Computed properties of MgZnGe3O8 (Cm)

The starting structure is that of Mg2Sn3O8 (C2/m), with half of the Mg replaced by Zn and Sn replaced by Ge in one ordered arrangement.

The geometry is from r2SCAN (our DFT code, 500 eV cutoff) under symmetry constraints. Values from PBEsol (our DFT code) and the machine-learned potential SevenNet-l3i5 follow a separate relaxation.

Computing times, on virtual CPUs of a shared AMD EPYC server
Method | k-points | One run
r2SCAN (our DFT code) | 5×5×5 | 81 s on 1 CPU
r2SCAN (GPAW) | 5×5×5 | not given
PBEsol (our DFT code) | 5×5×5 | 46 s on 1 CPU
LAK (VASP) | 5×5×5 | not given
HSE06 (our DFT code) | 3×3×3 | 70 s on 1 CPU
SevenNet-l3i5 | n/a | under 1 s on 1 CPU
One run is the wall time to compute the 13-atom cell from scratch, at fixed geometry with those k-points, plus any analysis of its bands, orbitals and charges, which differs between methods. Semilocal runs correct the energies, forces and stresses of HSE06 (our DFT code) for a coarse k-mesh, and a single run's time leaves them out.

data_MgZnGe3O8
_symmetry_space_group_name_H-M 'Cm'
_symmetry_Int_Tables_number 8
_cell_length_a 9.845
_cell_length_b 5.691
_cell_length_c 4.906
_cell_angle_alpha 90
_cell_angle_beta 101.77
_cell_angle_gamma 90
loop_
_atom_site_label
_atom_site_fract_x
_atom_site_fract_y
_atom_site_fract_z
O1 0.3935 0 0.5993
O2 0.6044 0 0.3974
O3 0.9001 0 0.6317
O4 0.0991 0 0.3681
O5 0.1129 0.2275 0.8667
O6 0.3857 0.2751 0.1347
Mg1 0.7116 0 0.0992
Zn1 0.2928 0 0.9019
Ge1 0.001 0 0.9995
Ge2 0.0001 0.2589 0.5001

Mg has 5 O at 1.97 to 2.12 Å; Zn has 5 O at 1.95 to 2.17 Å; Ge has 6 O at 1.84 to 1.95 Å.

At 0 K, PBEsol finds no imaginary vibration at the zone centre.

Formation energy (eV/atom): r2SCAN gives −1.970, PBEsol gives −1.873, SevenNet-l3i5 gives −1.781
Bulk modulus (GPa): PBEsol gives 156, SevenNet-l3i5 gives 139
Shear modulus (GPa): PBEsol gives 60, SevenNet-l3i5 gives 55